Nb2MoN3 (Cmcm)

This crystal was derived from NbN (P63/mmc) by replacing 33.3% of the Nb by Mo in an ordered pattern.

Method
Structure relaxed by LDA in a DFT program. Relaxed separately: the machine-learned potential PET-MAD-S 1.6.

Computing times, on virtual CPUs of a shared Intel Xeon (Granite Rapids) server
Method | k-points | One run
LDA | 7×7×6 | 2 min on 1 CPU
r2SCAN+D3(BJ)-ATM | 7×7×6 | 94 s on 1 CPU
PET-MAD-S 1.6 | n/a | under 1 s on 1 CPU
One run is the wall time to compute the 12-atom cell from scratch, at fixed geometry with those k-points, plus any analysis of its bands, orbitals and charges, which differs between methods.

The density of states is a broadened average over interpolated bands, and can be 20% or more from the value at the Fermi level itself.

Structure
Orthorhombic, Cmcm (No. 63), with a = 8.751 Å, b = 5.070 Å, c = 5.439 Å
N 8e (0.164, 0, 0), 4b (0, 1/2, 0)
Mo 4c (0, 0.167, 3/4)
Nb 8g (0.167, 0.334, 1/4)

Properties
Formation energy (eV/atom): LDA gives −1.214, PET-MAD-S 1.6 gives −0.983
Volume per atom (Å³): LDA gives 10.06, PET-MAD-S 1.6 gives 10.50
Bulk modulus (GPa): LDA gives 370, PET-MAD-S 1.6 gives 257
Density of states within 0.4 eV of E_F (states/eV per atom): LDA gives 0.32
Shear modulus (GPa): LDA gives 203, PET-MAD-S 1.6 gives 162
Debye temperature from elasticity (K): LDA gives 733, PET-MAD-S 1.6 gives 656
Highest phonon at Γ (cm⁻¹): LDA gives 670, PET-MAD-S 1.6 gives 638

It has no band gap in LDA, and the states at the Fermi level are mainly Nb d and Mo d.

Stability
At 0 K, LDA finds no imaginary vibration at the zone centre.